Cd3HgSe2Te2 (Pmm2)

The starting structure is that of CdTe (F-43m), with 1/4 of the Cd replaced by Hg and 1/2 of the Te replaced by Se in one ordered arrangement.

How was it computed?
LDA: plane-wave DFT (VASP), gave the structure
B3PW91: hybrid DFT (PySCF), at the LDA geometry
MACE-MPA-0: machine-learned potential, relaxed for itself
SCAN: meta-GGA DFT (VASP), at the LDA geometry

Computing times, on virtual CPUs of a shared server
Method | k-points | One run
LDA (VASP) | 6×6×2 | not given
SCAN (VASP) | 6×6×2 | not given
B3PW91 (PySCF) | 3×3×1 | 21 min on 1 CPU
MACE-MPA-0 | n/a | under 1 s on 1 CPU
One run is the wall time to compute the 8-atom cell from scratch, at fixed geometry with those k-points, plus any analysis of its bands, orbitals and charges, which differs between methods.

Spin-orbit coupling is left out of the properties listed below, though the crystal holds Hg and Te.

Where are the atoms?
The crystal is orthorhombic (Pmm2). Its primitive cell in POSCAR format:
Cd3HgSe2Te2
1.0
-4.4239 0 0
0 -4.4276 0
0 0 12.3774
Se Cd Te Hg
2 3 2 1
Direct
0 0.5 0.6367
0.5 0 0.8659
0 0 0.9813
0.5 0.5 0.2491
0.5 0.5 0.7511
0.5 0 0.3829
0 0.5 0.1153
0 0 0.5178

Hg has 2 Se at 2.66 and 2 Te at 2.77 Å.

What is known of its stability?
At 0 K, LDA finds no imaginary vibration at the zone centre.

What does the calculation predict?
Property | Method and value
Band gap (eV) | LDA gives 0.00, B3PW91 gives 1.30, SCAN gives 0.35
Formation energy (eV/atom) | LDA gives −0.363, MACE-MPA-0 gives −0.464
Volume per atom (Å³) | LDA gives 30.31, MACE-MPA-0 gives 33.57
Bulk modulus (GPa) | LDA gives 51, MACE-MPA-0 gives 36
Harmonic-mean electron mass (m_e) | SCAN gives 0.042
Harmonic-mean hole mass (m_e) | SCAN gives 0.11
Shear modulus (GPa) | MACE-MPA-0 gives 13
Debye temperature from elasticity (K) | MACE-MPA-0 gives 154

It has no band gap in LDA. The force field Stillinger-Weber disagrees on the Debye temperature from elasticity, giving 196 K.